Relaxed structures: TaNb2Mo3

The Nb and Ta atoms of TaNb2Mo3 were arranged in different patterns on the sites that they share. All patterns used one cell of 12 atoms with 6 of these sites, and the atoms and the lattice relaxed.

TaNb2Mo3 (P4/mmm), relaxed in PBEsol:
{"group": "P4/mmm", "cell": {"a": 3.196, "c": 9.573}, "sites": [["Mo", "1d", 0.5, 0.5, 0.5], ["Mo", "2h", 0.5, 0.5, 0.167], ["Nb", "2g", 0, 0, 0.3332], ["Ta", "1a", 0, 0, 0]]}

TaNb2Mo3 (I4/mmm), I4/mmm order with 67% unlike pairs, relaxed in PBEsol:
{"group": "I4/mmm", "cell": {"a": 4.52, "c": 19.148}, "sites": [["Mo", "4d", 0, 0.5, 0.25], ["Mo", "8g", 0, 0.5, 0.0832], ["Nb", "2a", 0, 0, 0], ["Nb", "2b", 0, 0, 0.5], ["Nb", "4e", 0, 0, 0.1669], ["Ta", "4e", 0, 0, 0.3335]]}

TaNb2Mo3 (I4/mmm), I4/mmm order with 56% unlike pairs, relaxed in r2SCAN:
{"group": "I4/mmm", "cell": {"a": 4.553, "c": 19.282}, "sites": [["Mo", "4c", 0, 0.5, 0], ["Mo", "8g", 0, 0.5, 0.1667], ["Nb", "4e", 0, 0, 0.0835], ["Nb", "4e", 0, 0, 0.2505], ["Ta", "4e", 0, 0, 0.417]]}

TaNb2Mo3 (I4/mmm), I4/mmm order with 56% unlike pairs, relaxed in PBEsol:
{"group": "I4/mmm", "cell": {"a": 4.52, "c": 19.147}, "sites": [["Mo", "4c", 0, 0.5, 0], ["Mo", "8g", 0, 0.5, 0.1668], ["Nb", "4e", 0, 0, 0.0835], ["Nb", "4e", 0, 0, 0.2504], ["Ta", "4e", 0, 0, 0.4169]]}
